Relaxed structures: ScGe2SbTe5

In ScGe2SbTe5, one Ge atom in 8 (site 2 of 2) was replaced by B, In or Bi. All runs used one cell of 36 atoms, in which the atoms and the lattice relaxed.

B substituting for Ge (site 2 of 2) in ScGe2SbTe5 (P3m1), 1 in 8, spin-polarized, relaxed in rev-vdW-DF2 (VASP):
{"group": "P3m1", "cell": {"a": 8.394, "c": 17.133}, "sites": [["B", "1a", 0, 0, 0.0379], ["Ge", "1b", "1/3", "2/3", 0.8922], ["Ge", "3d", 0.33, 0.165, 0.8983], ["Ge", "3d", 0.5083, 0.0165, 0.1103], ["Sb", "1c", "2/3", "1/3", 0.6737], ["Sb", "3d", 0.1674, 0.3348, 0.6764], ["Sc", "1c", "2/3", "1/3", 0.3172], ["Sc", "3d", 0.1682, 0.3365, 0.3188], ["Te", "1a", 0, 0, 0.4074], ["Te", "1a", 0, 0, 0.8038], ["Te", "1b", "1/3", "2/3", 0.2137], ["Te", "1b", "1/3", "2/3", 0.5756], ["Te", "1c", "2/3", "1/3", 0.0089], ["Te", "3d", 0.001, 0.5005, 0.4106], ["Te", "3d", 0.0014, 0.5007, 0.8046], ["Te", "3d", 0.1526, 0.3052, 0.0139], ["Te", "3d", 0.33, 0.165, 0.5759], ["Te", "3d", 0.335, 0.1675, 0.2143]]}

In substituting for Ge (site 2 of 2) in ScGe2SbTe5 (P3m1), 1 in 8, spin-polarized, relaxed in rev-vdW-DF2 (VASP):
{"group": "P3m1", "cell": {"a": 8.441, "c": 17.149}, "sites": [["Ge", "1b", "1/3", "2/3", 0.9014], ["Ge", "3d", 0.0026, 0.5013, 0.0998], ["Ge", "3d", 0.3367, 0.1683, 0.8931], ["In", "1a", 0, 0, 0.1066], ["Sb", "1c", "2/3", "1/3", 0.6795], ["Sb", "3d", 0.1669, 0.3337, 0.6743], ["Sc", "1c", "2/3", "1/3", 0.3207], ["Sc", "3d", 0.1668, 0.3336, 0.3193], ["Te", "1a", 0, 0, 0.4091], ["Te", "1a", 0, 0, 0.8024], ["Te", "1b", "1/3", "2/3", 0.2144], ["Te", "1b", "1/3", "2/3", 0.5739], ["Te", "1c", "2/3", "1/3", 0.007], ["Te", "3d", 0.0012, 0.5006, 0.4101], ["Te", "3d", 0.1719, 0.3439, 0.0033], ["Te", "3d", 0.3348, 0.1674, 0.5766], ["Te", "3d", 0.3379, 0.1689, 0.2171], ["Te", "3d", 0.5002, 0.0003, 0.8015]]}
